Li2Al2Se3S (Pm)

Li2Al2Se3S was modelled from LiAlS2 (R3m; itself made from ZnSe by substitution) by replacing 75% of the S by Se in an ordered pattern.

Method
The geometry is from PBE (GPAW, 400 eV cutoff) under symmetry constraints. Single-point runs followed with the hybrid HSE06 (VASP) and SCAN (VASP). Values from the machine-learned potential MACE-MPA-0 follow a separate relaxation.

Computing times, on virtual CPUs of a shared server
Method | k-points | One run
PBE (GPAW) | 7×4×4 | 46 s on 2 CPUs
SCAN (VASP) | 7×4×4 | not given
HSE06 (VASP) | 4×3×2 | not given
MACE-MPA-0 | n/a | under 1 s on 1 CPU
One run is the wall time to compute the 8-atom cell from scratch, at fixed geometry with those k-points, plus any analysis of its bands, orbitals and charges, which differs between methods.

Structure
The crystal is monoclinic (Pm). Its primitive cell in POSCAR format:
Li2Al2Se3S
1.0
-1.9855 -3.439 0
-5.9526 3.4367 -0.0018
1.9827 -1.1447 -6.7498
Li Al Se S
2 2 3 1
Direct
0.5 0.0271 0.5319
0 0.4972 0.541
0 0.9861 0.9573
0.5 0.4877 0.964
0.5 0.8745 0.1192
0 0.3723 0.1215
0 0.8711 0.6199
0.5 0.384 0.6453

Stability
At 0 K, PBE finds no imaginary vibration at the zone centre. Its PBE energy of mixing from LiAlS2 and LiAlSe2 in the R3m structure is −18 meV/atom.

Properties
Property | Method and value
Band gap (eV) | PBE gives 1.03, HSE06 gives 1.98, SCAN gives 1.52
Volume per atom (Å³) | PBE gives 23.03, MACE-MPA-0 gives 22.87
Bulk modulus (GPa) | PBE gives 32, MACE-MPA-0 gives 34
Harmonic-mean electron mass (m_e) | PBE gives 0.197
Harmonic-mean hole mass (m_e) | PBE gives 0.77
Shear modulus (GPa) | PBE gives 16, MACE-MPA-0 gives 16

In PBE the gap is direct in this ordered cell; the valence edge is mainly Se p; the conduction edge is mainly Al s and Se s.